Relaxed structures: Ag4CdGe2S7

In Ag4CdGe2S7, one Ge atom in 4 (site 2 of 2) was replaced by B, Sn or Pb. All runs used one cell of 28 atoms, in which the atoms and the lattice relaxed.

B substituting for Ge (site 2 of 2) in Ag4CdGe2S7 (Cc), 1 in 4, relaxed in r2SCAN:
28
Lattice="0.0156 -6.727 0.006 -8.6395 3.3835 0.0497 0.6428 0.0083 -10.4857" pbc="T T T"
Ag -7.964 -2.593 -10.271
Ag -4.18 -1.264 -9.76
S -6.837 2.018 -9.555
Ag -0.467 -1.947 -8.773
S -3.906 1.192 -8.813
S -0.341 -4.534 -8.427
B -5.519 2.14 -8.133
S -5.055 -2.729 -7.846
Ge -2.063 -5.496 -7.369
Cd -6.852 -1.189 -6.945
S -1.615 -0.869 -6.879
S -6.229 1.264 -6.574
Ag -3.556 -2.233 -5.919
S -2.457 -4.454 -5.487
Ag -8.168 2.48 -5.398
Ag -4.617 1.258 -4.691
S -7.334 -1.977 -4.511
S -3.991 -1.093 -3.666
Ag -0.855 -4.548 -3.523
S -0.505 -2.03 -3.214
Ge -5.848 -2.172 -2.881
S -5.263 -4.277 -2.531
Ge -2.229 -1.126 -2.121
S -1.787 -5.764 -1.59
Cd -7.245 1.236 -1.477
S -6.655 -1.227 -1.051
Ag -3.736 -4.531 -0.479
S -2.716 -2.21 -0.288

B substituting for Ge (site 2 of 2) in Ag4CdGe2S7 (Cc), 1 in 4, relaxed in PBEsol:
28
Lattice="0.0145 -6.6583 -0.0017 -8.5872 3.3477 0.0034 0.5792 -0.0038 -10.288" pbc="T T T"
Ag -7.966 -2.577 -10.163
Ag -4.275 -1.21 -9.591
S -6.867 2.02 -9.394
Ag -0.529 -1.99 -8.691
S -3.947 1.173 -8.698
S -0.35 -4.489 -8.319
B -5.532 2.129 -7.993
S -5.047 -2.688 -7.698
Ge -2.082 -5.467 -7.265
Cd -6.857 -1.173 -6.854
S -1.584 -0.912 -6.774
S -6.237 1.249 -6.44
Ag -3.493 -2.235 -5.848
S -2.471 -4.429 -5.368
Ag -8.161 2.436 -5.319
Ag -4.598 1.209 -4.635
S -7.36 -1.999 -4.473
S -3.988 -1.076 -3.677
Ag -0.865 -4.485 -3.473
S -0.499 -2.035 -3.17
Ge -5.836 -2.164 -2.862
S -5.223 -4.271 -2.514
Ge -2.242 -1.109 -2.101
S -1.773 -5.676 -1.558
Cd -7.215 1.23 -1.479
S -6.652 -1.213 -1.024
Ag -3.709 -4.464 -0.523
S -2.779 -2.174 -0.253

Sn substituting for Ge (site 2 of 2) in Ag4CdGe2S7 (Cc), 1 in 4, relaxed in r2SCAN:
28
Lattice="-0.0103 -6.8988 0.01 -8.8397 3.4361 -0.0019 0.5981 0.016 -10.6024" pbc="T T T"
Ag -8.246 -2.544 -10.557
Ag -4.297 -1.151 -10.051
S -7.342 2.052 -9.935
S -3.67 1.18 -9.073
Ag -0.736 -2.134 -8.935
S -0.286 -4.663 -8.504
Sn -5.691 2.302 -8.211
S -5.155 -2.281 -7.876
Ge -1.986 -5.669 -7.46
S -1.489 -0.844 -6.952
Cd -7.183 -1.136 -6.876
S -6.573 1.254 -6.239
Ag -3.451 -2.12 -5.986
S -2.645 -4.546 -5.696
Ag 0.255 -0.819 -5.116
Ag -4.562 1.113 -4.654
S -7.542 -2.057 -4.509
Ag -1.07 -4.871 -3.753
S -4.118 -1.233 -3.672
S -0.671 -2.301 -3.231
Ge -6.019 -2.281 -2.907
S -5.517 -4.426 -2.587
Ge -2.324 -1.271 -2.135
S -1.837 -6.075 -1.708
Cd -7.496 1.155 -1.688
S -6.816 -1.261 -1.099
Ag -3.754 -4.703 -0.786
S -2.884 -2.364 -0.333

Sn substituting for Ge (site 2 of 2) in Ag4CdGe2S7 (Cc), 1 in 4, relaxed in PBEsol:
28
Lattice="-0.0099 -6.831 0.0086 -8.788 3.4027 -0.0242 0.567 0.014 -10.4012" pbc="T T T"
Ag -8.208 -2.492 -10.416
Ag -4.324 -1.14 -9.873
S -7.379 2.076 -9.768
S -3.675 1.141 -8.961
Ag -0.735 -2.159 -8.771
S -0.292 -4.618 -8.374
Sn -5.681 2.277 -8.071
S -5.112 -2.242 -7.723
Ge -1.998 -5.642 -7.328
Cd -7.162 -1.148 -6.773
S -1.492 -0.894 -6.816
S -6.571 1.216 -6.099
Ag -3.425 -2.157 -5.883
S -2.663 -4.527 -5.545
Ag 0.262 -0.843 -5.058
Ag -4.586 1.1 -4.581
S -7.558 -2.079 -4.449
Ag -1.044 -4.765 -3.682
S -4.103 -1.196 -3.661
S -0.653 -2.274 -3.195
Ge -5.991 -2.261 -2.868
S -5.455 -4.407 -2.535
Ge -2.316 -1.225 -2.106
S -1.821 -5.953 -1.673
Cd -7.455 1.162 -1.674
S -6.795 -1.229 -1.054
Ag -3.717 -4.609 -0.773
S -2.886 -2.318 -0.289

Pb substituting for Ge (site 2 of 2) in Ag4CdGe2S7 (Cc), 1 in 4, relaxed in r2SCAN:
28
Lattice="-0.0166 -6.9281 0.0144 -8.8678 3.4426 -0.0043 0.5999 0.0233 -10.6114" pbc="T T T"
Ag -8.268 -2.525 -10.596
Ag -4.291 -1.101 -10.058
S -7.468 2.076 -9.983
S -3.599 1.184 -9.129
Ag -0.783 -2.168 -8.949
S -0.263 -4.679 -8.497
Pb -5.722 2.344 -8.193
S -5.155 -2.16 -7.872
Ge -1.976 -5.7 -7.485
S -1.452 -0.836 -6.951
Cd -7.215 -1.114 -6.84
S -6.637 1.246 -6.123
Ag -3.432 -2.101 -6.015
S -2.693 -4.571 -5.739
Ag 0.244 -0.85 -5.059
Ag -4.563 1.091 -4.635
S -7.574 -2.096 -4.494
Ag -1.11 -4.928 -3.817
S -4.132 -1.265 -3.674
S -0.695 -2.358 -3.226
Ge -6.042 -2.302 -2.896
S -5.548 -4.449 -2.566
Ge -2.338 -1.298 -2.142
S -1.831 -6.128 -1.743
Cd -7.536 1.155 -1.689
S -6.825 -1.259 -1.093
Ag -3.731 -4.745 -0.821
S -2.922 -2.386 -0.342

Pb substituting for Ge (site 2 of 2) in Ag4CdGe2S7 (Cc), 1 in 4, relaxed in PBEsol:
28
Lattice="-0.0157 -6.855 0.0152 -8.8186 3.4074 -0.0267 0.5703 0.0246 -10.4146" pbc="T T T"
Ag -4.318 -1.091 -9.881
S -7.508 2.104 -9.82
S -3.598 1.149 -9.019
Ag -0.779 -2.192 -8.789
S -0.269 -4.633 -8.367
Pb -5.711 2.314 -8.062
S -5.113 -2.121 -7.72
Ge -1.987 -5.67 -7.352
S -1.462 -0.891 -6.816
Cd -7.189 -1.118 -6.744
S -6.64 1.215 -5.99
Ag -3.415 -2.143 -5.909
S -2.704 -4.549 -5.582
Ag 0.239 -0.859 -4.997
Ag -4.595 1.084 -4.57
S -7.582 -2.109 -4.438
Ag -1.07 -4.823 -3.746
S -4.115 -1.22 -3.661
S -0.676 -2.329 -3.188
Ge -6.012 -2.276 -2.856
S -5.489 -4.427 -2.517
Ge -2.327 -1.249 -2.112
S -1.814 -5.996 -1.705
Cd -7.5 1.164 -1.672
S -6.806 -1.225 -1.046
Ag -3.698 -4.644 -0.809
S -2.921 -2.339 -0.299
Ag -8.801 -2.491 -0.046
